Computed properties of Li2Pd3Pt9Cd2 (Fmm2)

Li2Pd3Pt9Cd2 was built from LiPt6Zn (P4/mmm; itself made from Pt3Zn by substitution) by replacing Zn by Cd, then replacing 25% of the Pt by Pd in an ordered pattern.

Method
We optimised the atoms and lattice with plane-wave PBEsol, keeping the symmetry. For comparison we relaxed it with the machine-learned potential PET-OMat-S and r2SCAN.

Computing times, on virtual CPUs of a shared Intel Xeon (Granite Rapids) server
Method | k-points | One run
PBEsol | 6×6×6 | 5.4 min on 2 CPUs
r2SCAN | 6×6×6 | 4.1 min on 2 CPUs
PET-OMat-S | n/a | under 1 s on 1 CPU
One run is the wall time to compute the 16-atom cell from scratch, at fixed geometry with those k-points, plus any analysis of its bands, orbitals and charges, which differs between methods.

The density of states is a broadened average over interpolated bands, and can be 20% or more from the value at the Fermi level itself.

Properties
Property | Method and value
Formation energy (eV/atom) | PBEsol gives −0.266, PET-OMat-S gives −0.284, r2SCAN gives −0.319
Volume per atom (Å³) | PBEsol gives 14.84, PET-OMat-S gives 15.52, r2SCAN gives 15.14
Bulk modulus (GPa) | PET-OMat-S gives 167
Density of states within 0.4 eV of E_F (states/eV per atom) | PBEsol gives 0.75, r2SCAN gives 0.72

It has no band gap in PBEsol, and the states at the Fermi level are mainly Pt d and Pd d.

Stability
At 0 K, PET-OMat-S finds no imaginary vibration in a supercell of 64 atoms.

Structure
The crystal is orthorhombic, Fmm2 (No. 42), with a = 7.822 Å, b = 7.845 Å, c = 15.478 Å. Its sites are Li 8c (0, 0.250, 0); Cd 8c (0, 0.248, 0.2493); Pd 8b (1/4, 1/4, 0.1199), 4a (0, 0, 0.3802); Pt 4a (0, 0, 0.6186), 4a (0, 0, 0.1199), 8d (0.251, 0, 0.2501), 8b (1/4, 1/4, 0.3810), 4a (0, 0, 0.8801), 8d (0.249, 0, 0.0003).